Crystal record: BaGa2Ge2 (I4/mmm)

This crystal was built from BaSn2Ge2 (I4/mmm) by replacing Sn by Ga.

Structure relaxed by PBEsol in our DFT code. Relaxed separately: the hybrid HSE06 (our DFT code).

Computing times, on virtual CPUs of a shared AMD EPYC server
Method | k-points | One run
PBEsol (our DFT code) | 8×8×8 | 28 s on 1 CPU
r2SCAN (our DFT code) | 8×8×8 | 32 s on 1 CPU
mBEEF (VASP) | 8×8×8 | not given
HSE06 (our DFT code) | 7×7×7 | 33 s on 4 CPUs
HISS+SOC (our DFT code) | 7×7×7 | 70 s on 16 CPUs
One run is the wall time to compute the 5-atom cell from scratch, at fixed geometry with those k-points, plus any analysis of its bands, orbitals and charges, which differs between methods.

The plasma energy is the unscreened one, from the bands' slopes on the Fermi surface, which was sampled on a fine grid of its own, and not on the k-mesh. It is not the plasmon's energy, which is shifted by transitions between bands. Among metals that have been measured, Drude fits to optical data mostly come within 10% of such values for simple and noble metals. They are up to about 40% lower for transition metals and their compounds, and lower still for strongly correlated ones. The mean over directions is a root mean square. The resistivity is only the part that phonons cause in a perfect, ordered crystal, by the Boltzmann equation with harmonic phonons and no thermal expansion. In tests, half of 74 compounds measured 1.1 to 2 times r2SCAN's value, or 1.2 to 2.1 times PBEsol's, in part from their defects. A quarter measured more, carbides often several times as much, and a few about a third less than was computed. The mean over directions is the inverse of the mean conductivity, and is near a polycrystal's value. HSE06 tends to make a metal's bands too wide and its moments too large, so a GGA is often nearer to measurement.

The crystal is tetragonal (I4/mmm). Its primitive cell in extended XYZ format, in Å:
5
Lattice="-4.4543 0 0 0 4.4543 0 2.2271 -2.2271 -5.7232" pbc="T T T"
Ge -2.227 2.227 -1.447
Ge 0 0 -4.277
Ga -2.227 0 -2.862
Ga 0 2.227 -2.862
Ba 0 0 0

Method | Formation energy (eV/atom) | Volume per atom (Å³) | Resistivity from phonons at 300 K (mean over directions), in μΩ cm | Drude plasma energy (mean over directions), in eV
PBEsol | −0.402 | 22.71 | 44.1 | 5.51
HSE06 | −0.363 | 23.65 | n/a | n/a

It has no band gap in PBEsol. It has none in HSE06 or HISS+SOC either.

At 0 K, PBEsol finds almost no stiffness against one strain, though PBEsol in the program GPAW finds no imaginary vibration at the zone centre.